Crystal record: K4Au6S5 (P31m)

K4Au6S5 was derived from Cs4Au6S5 (P31m) by replacing Cs by K.

How was it computed?
PBEsol: plane-wave DFT (GPAW), gave the structure
PET-OMat-S: machine-learned potential, relaxed for itself

Computing times, on virtual CPUs of a shared server
Method | k-points | One run
PBEsol (GPAW) | 3×3×5 | 5.2 min on 2 CPUs
PET-OMat-S | n/a | under 1 s on 1 CPU
One run is the wall time to compute the 15-atom cell from scratch, at fixed geometry with those k-points, plus any analysis of its bands, orbitals and charges, which differs between methods.

The formation energy's elemental references include the S8 molecule. In PBEsol, the conduction edge lies off the points of symmetry and was only roughly located, which at times puts the electron mass 10% or more off.

Where are the atoms?
{"space_group": "P31m (No. 157)", "abc_angstrom": [9.754, 9.754, 5.007], "angles": [90, 90, 120], "sites": [["S", "2b", 0.3333, 0.6667, 0.2031], ["S", "3c", 0, 0.2448, 0.6581], ["K", "1a", 0, 0, 0.09], ["K", "3c", 0, 0.5862, 0.462], ["Au", "6d", 0.1748, 0.4516, 0.9292]]}

What does the calculation predict?
Band gap (eV): PBEsol gives 2.00
Formation energy (eV/atom): PBEsol gives −0.579, PET-OMat-S gives −0.666
Volume per atom (Å³): PBEsol gives 27.50, PET-OMat-S gives 30.40
Bulk modulus (GPa): PET-OMat-S gives 8
Harmonic-mean electron mass (m_e): PBEsol gives 0.583
Harmonic-mean hole mass (m_e): PBEsol gives 1.88

In PBEsol the gap is indirect; the valence edge is mainly Au d and S p.

What is known of its stability?
At 0 K, PET-OMat-S finds a vibration that is very soft or unstable.